Relaxed structures: ZrSi3O8

One point defect at a time was put into ZrSi3O8: O vacancy (site 3 of 4); O vacancy (site 4 of 4); Si vacancy (site 3 of 3). The perfect cell has 36 atoms. Its lattice was held, and the atoms relaxed.

A neutral O vacancy (site 3 of 4) in ZrSi3O8 (P3), 36-atom cell, relaxed in PBEsol (Quantum ESPRESSO):
{"group": "R3", "cell": {"a": 9.186, "c": 27.449}, "sites": [["O", "3a", 0, 0, 0.0805], ["O", "3a", 0, 0, 0.7563], ["O", "9b", 0.0316, 0.6935, 0.2401], ["O", "9b", 0.0668, 0.8795, 0.3517], ["O", "9b", 0.0699, 0.8812, 0.9999], ["O", "9b", 0.0745, 0.8854, 0.6753], ["O", "9b", 0.167, 0.6686, 0.1547], ["O", "9b", 0.1682, 0.6705, 0.8256], ["O", "9b", 0.1685, 0.6711, 0.5018], ["Si", "3a", 0, 0, 0.0215], ["Si", "3a", 0, 0, 0.1397], ["Si", "3a", 0, 0, 0.3758], ["Si", "3a", 0, 0, 0.4667], ["Si", "3a", 0, 0, 0.6974], ["Si", "3a", 0, 0, 0.8156], ["Si", "9b", 0.009, 0.6729, 0.1809], ["Zr", "9b", 0.002, 0.6549, 0.9793]]}

A neutral O vacancy (site 4 of 4) in ZrSi3O8 (P3), 36-atom cell, relaxed in PBEsol (Quantum ESPRESSO):
{"group": "R3", "cell": {"a": 9.186, "c": 27.449}, "sites": [["O", "3a", 0, 0, 0.2468], ["O", "3a", 0, 0, 0.5687], ["O", "9b", 0.0019, 0.1674, 0.8338], ["O", "9b", 0.0031, 0.1684, 0.4892], ["O", "9b", 0.0058, 0.1704, 0.1684], ["O", "9b", 0.0374, 0.3455, 0.7524], ["O", "9b", 0.0682, 0.2138, 0.0003], ["O", "9b", 0.0704, 0.2207, 0.3457], ["O", "9b", 0.0799, 0.2203, 0.669], ["Si", "3a", 0, 0, 0.1873], ["Si", "3a", 0, 0, 0.5092], ["Si", "3a", 0, 0, 0.8585], ["Si", "9b", 0.0077, 0.3336, 0.8114], ["Si", "9b", 0.0128, 0.3367, 0.6939], ["Zr", "3a", 0, 0, 0.3183], ["Zr", "3a", 0, 0, 0.6404], ["Zr", "3a", 0, 0, 0.9703]]}

A neutral Si vacancy (site 3 of 3) in ZrSi3O8 (P3), 36-atom cell, spin-polarized, relaxed in PBEsol (Quantum ESPRESSO):
35
Lattice="0 9.186 0 0 4.593 -7.9553 -9.1495 -4.593 2.6518" pbc="T T T"
O -2.89 4.696 -5.549
Si -4.998 3.054 -5.271
Zr -0.993 5.861 -5.346
Si -8.23 3.029 -5.056
O -4.17 4.606 -5.033
O -6.587 3.215 -4.92
O -8.959 4.417 -4.622
O -8.972 1.86 -4.152
O -4.305 2.08 -4.192
O -0.419 7.165 -4.061
O -9.057 7.426 -4.089
O -4.346 7.593 -4.037
O -6.745 7.896 -2.771
Zr -0.421 1.558 -2.553
Si -3.996 1.717 -2.626
Si -8.34 7.678 -2.646
Si -5.107 7.93 -2.648
O -2.378 1.757 -2.446
O -4.612 0.261 -2.26
O 0 8.908 -2.132
O -9.076 -0.167 -2.031
O -4.718 2.849 -1.712
O -8.75 6.466 -1.642
O -4.693 6.944 -1.42
O -7.045 3.005 -0.434
Si -5.414 3.201 -0.265
Si -8.627 2.899 -0.092
Si -4.274 6.178 -0.06
O -5.11 4.786 0.032
O -2.652 5.971 0.007
Zr -0.666 6.046 0.065
O -4.747 2.192 0.811
O -8.985 1.737 0.988
O -4.737 -2.052 1.193
O -8.598 -1.908 1.354
